Relaxed structures: ZnGePAs

Hydrostatic pressure was applied to ZnGePAs. The atoms and the lattice relaxed at each pressure.

ZnGePAs (R3m), relaxed in optB86b-vdW (VASP):
{"group": "R3m", "cell": {"a": 3.952, "c": 19.284}, "sites": [["As", "3a", 0, 0, 0.8662], ["Ge", "3a", 0, 0, 0.4768], ["P", "3a", 0, 0, 0.3579], ["Zn", "3a", 0, 0, 0.0001]]}

ZnGePAs (R3m), relaxed in OFR2 (VASP):
{"group": "R3m", "cell": {"a": 3.913, "c": 19.089}, "sites": [["As", "3a", 0, 0, 0.8663], ["Ge", "3a", 0, 0, 0.4772], ["P", "3a", 0, 0, 0.3582], ["Zn", "3a", 0, 0, 0.9995]]}

ZnGePAs (R3m), relaxed in HISS (our DFT code):
{"group": "R3m", "cell": {"a": 3.912, "c": 19.221}, "sites": [["As", "3a", 0, 0, 0.1353], ["Ge", "3a", 0, 0, 0.5229], ["P", "3a", 0, 0, 0.6401], ["Zn", "3a", 0, 0, 0.0007]]}

ZnGePAs (R3m), at 1 GPa, relaxed in r2SCAN (our DFT code):
{"group": "R3m", "cell": {"a": 3.91, "c": 19.119}, "sites": [["As", "3a", 0, 0, 0.8659], ["Ge", "3a", 0, 0, 0.4771], ["P", "3a", 0, 0, 0.3587], ["Zn", "3a", 0, 0, 0.9994]]}

ZnGePAs (R3m), at 1 GPa, relaxed in PBEsol (our DFT code):
{"group": "R3m", "cell": {"a": 3.899, "c": 18.991}, "sites": [["As", "3a", 0, 0, 0.8668], ["Ge", "3a", 0, 0, 0.4773], ["P", "3a", 0, 0, 0.3576], ["Zn", "3a", 0, 0, 0.9995]]}

ZnGePAs (R3m), at 1 GPa, relaxed in optB86b-vdW (VASP):
{"group": "R3m", "cell": {"a": 3.934, "c": 19.173}, "sites": [["As", "3a", 0, 0, 0.8665], ["Ge", "3a", 0, 0, 0.4769], ["P", "3a", 0, 0, 0.3577], ["Zn", "3a", 0, 0, 0]]}

ZnGePAs (R3m), at 1 GPa, relaxed in OFR2 (VASP):
{"group": "R3m", "cell": {"a": 3.896, "c": 19.0}, "sites": [["As", "3a", 0, 0, 0.1335], ["Ge", "3a", 0, 0, 0.5228], ["P", "3a", 0, 0, 0.642], ["Zn", "3a", 0, 0, 0.0006]]}

ZnGePAs (R3m), at 1 GPa, relaxed in r2SCAN+SOC (our DFT code):
{"group": "R3m", "cell": {"a": 3.91, "c": 19.117}, "sites": [["As", "3a", 0, 0, 0.8659], ["Ge", "3a", 0, 0, 0.4771], ["P", "3a", 0, 0, 0.3587], ["Zn", "3a", 0, 0, 0.9994]]}

ZnGePAs (R3m), at 1 GPa, relaxed in HSE06 (our DFT code):
{"group": "R3m", "cell": {"a": 3.923, "c": 19.218}, "sites": [["As", "3a", 0, 0, 0.8652], ["Ge", "3a", 0, 0, 0.477], ["P", "3a", 0, 0, 0.3593], ["Zn", "3a", 0, 0, 0.9996]]}

ZnGePAs (R3m), at 1 GPa, relaxed in HISS (our DFT code):
{"group": "R3m", "cell": {"a": 3.897, "c": 19.121}, "sites": [["As", "3a", 0, 0, 0.135], ["Ge", "3a", 0, 0, 0.5227], ["P", "3a", 0, 0, 0.6403], ["Zn", "3a", 0, 0, 0.0009]]}

ZnGePAs (R3m), at 1 GPa, relaxed in LDA (CP2K):
{"group": "R3m", "cell": {"a": 3.867, "c": 18.822}, "sites": [["As", "3a", 0, 0, 0.8667], ["Ge", "3a", 0, 0, 0.4773], ["P", "3a", 0, 0, 0.358], ["Zn", "3a", 0, 0, 0.9991]]}

ZnGePAs (R3m), at 2 GPa, relaxed in r2SCAN (our DFT code):
{"group": "R3m", "cell": {"a": 3.895, "c": 19.024}, "sites": [["As", "3a", 0, 0, 0.8661], ["Ge", "3a", 0, 0, 0.4772], ["P", "3a", 0, 0, 0.3586], ["Zn", "3a", 0, 0, 0.9992]]}

ZnGePAs (R3m), at 2 GPa, relaxed in PBEsol (our DFT code):
{"group": "R3m", "cell": {"a": 3.884, "c": 18.899}, "sites": [["As", "3a", 0, 0, 0.1331], ["Ge", "3a", 0, 0, 0.5227], ["P", "3a", 0, 0, 0.6426], ["Zn", "3a", 0, 0, 0.0006]]}

ZnGePAs (R3m), at 2 GPa, relaxed in optB86b-vdW (VASP):
{"group": "R3m", "cell": {"a": 3.917, "c": 19.07}, "sites": [["As", "3a", 0, 0, 0.1333], ["Ge", "3a", 0, 0, 0.523], ["P", "3a", 0, 0, 0.6424], ["Zn", "3a", 0, 0, 0.0001]]}

ZnGePAs (R3m), at 2 GPa, relaxed in OFR2 (VASP):
{"group": "R3m", "cell": {"a": 3.881, "c": 18.908}, "sites": [["As", "3a", 0, 0, 0.1333], ["Ge", "3a", 0, 0, 0.5227], ["P", "3a", 0, 0, 0.6422], ["Zn", "3a", 0, 0, 0.0007]]}

ZnGePAs (R3m), at 2 GPa, relaxed in r2SCAN+SOC (our DFT code):
{"group": "R3m", "cell": {"a": 3.894, "c": 19.022}, "sites": [["As", "3a", 0, 0, 0.1339], ["Ge", "3a", 0, 0, 0.5228], ["P", "3a", 0, 0, 0.6414], ["Zn", "3a", 0, 0, 0.0008]]}

ZnGePAs (R3m), at 2 GPa, relaxed in HSE06 (our DFT code):
{"group": "R3m", "cell": {"a": 3.908, "c": 19.115}, "sites": [["As", "3a", 0, 0, 0.8655], ["Ge", "3a", 0, 0, 0.4771], ["P", "3a", 0, 0, 0.3591], ["Zn", "3a", 0, 0, 0.9994]]}

ZnGePAs (R3m), at 2 GPa, relaxed in HISS (our DFT code):
{"group": "R3m", "cell": {"a": 3.882, "c": 19.027}, "sites": [["As", "3a", 0, 0, 0.8652], ["Ge", "3a", 0, 0, 0.4774], ["P", "3a", 0, 0, 0.3596], ["Zn", "3a", 0, 0, 0.999]]}

ZnGePAs (R3m), at 2 GPa, relaxed in LDA (CP2K):
{"group": "R3m", "cell": {"a": 3.852, "c": 18.74}, "sites": [["As", "3a", 0, 0, 0.8668], ["Ge", "3a", 0, 0, 0.4774], ["P", "3a", 0, 0, 0.3578], ["Zn", "3a", 0, 0, 0.9991]]}

ZnGePAs (R3m), at 4 GPa, relaxed in r2SCAN (our DFT code):
{"group": "R3m", "cell": {"a": 3.866, "c": 18.853}, "sites": [["As", "3a", 0, 0, 0.1336], ["Ge", "3a", 0, 0, 0.5226], ["P", "3a", 0, 0, 0.6417], ["Zn", "3a", 0, 0, 0.001]]}

ZnGePAs (R3m), at 4 GPa, relaxed in PBEsol (our DFT code):
{"group": "R3m", "cell": {"a": 3.855, "c": 18.728}, "sites": [["As", "3a", 0, 0, 0.1328], ["Ge", "3a", 0, 0, 0.5225], ["P", "3a", 0, 0, 0.6429], ["Zn", "3a", 0, 0, 0.0007]]}

ZnGePAs (R3m), at 4 GPa, relaxed in optB86b-vdW (VASP):
{"group": "R3m", "cell": {"a": 3.886, "c": 18.886}, "sites": [["As", "3a", 0, 0, 0.133], ["Ge", "3a", 0, 0, 0.5228], ["P", "3a", 0, 0, 0.6428], ["Zn", "3a", 0, 0, 0.0003]]}

ZnGePAs (R3m), at 4 GPa, relaxed in OFR2 (VASP):
{"group": "R3m", "cell": {"a": 3.853, "c": 18.747}, "sites": [["As", "3a", 0, 0, 0.133], ["Ge", "3a", 0, 0, 0.5225], ["P", "3a", 0, 0, 0.6424], ["Zn", "3a", 0, 0, 0.001]]}

ZnGePAs (R3m), at 4 GPa, relaxed in r2SCAN+SOC (our DFT code):
{"group": "R3m", "cell": {"a": 3.866, "c": 18.852}, "sites": [["As", "3a", 0, 0, 0.8664], ["Ge", "3a", 0, 0, 0.4774], ["P", "3a", 0, 0, 0.3583], ["Zn", "3a", 0, 0, 0.999]]}

ZnGePAs (R3m), at 4 GPa, relaxed in HSE06 (our DFT code):
{"group": "R3m", "cell": {"a": 3.878, "c": 18.932}, "sites": [["As", "3a", 0, 0, 0.1341], ["Ge", "3a", 0, 0, 0.5227], ["P", "3a", 0, 0, 0.6412], ["Zn", "3a", 0, 0, 0.0008]]}

ZnGePAs (R3m), at 4 GPa, relaxed in HISS (our DFT code):
{"group": "R3m", "cell": {"a": 3.856, "c": 18.859}, "sites": [["As", "3a", 0, 0, 0.8656], ["Ge", "3a", 0, 0, 0.4775], ["P", "3a", 0, 0, 0.3593], ["Zn", "3a", 0, 0, 0.9987]]}

ZnGePAs (R3m), at 4 GPa, relaxed in LDA (CP2K):
{"group": "R3m", "cell": {"a": 3.825, "c": 18.583}, "sites": [["As", "3a", 0, 0, 0.1329], ["Ge", "3a", 0, 0, 0.5225], ["P", "3a", 0, 0, 0.6424], ["Zn", "3a", 0, 0, 0.001]]}
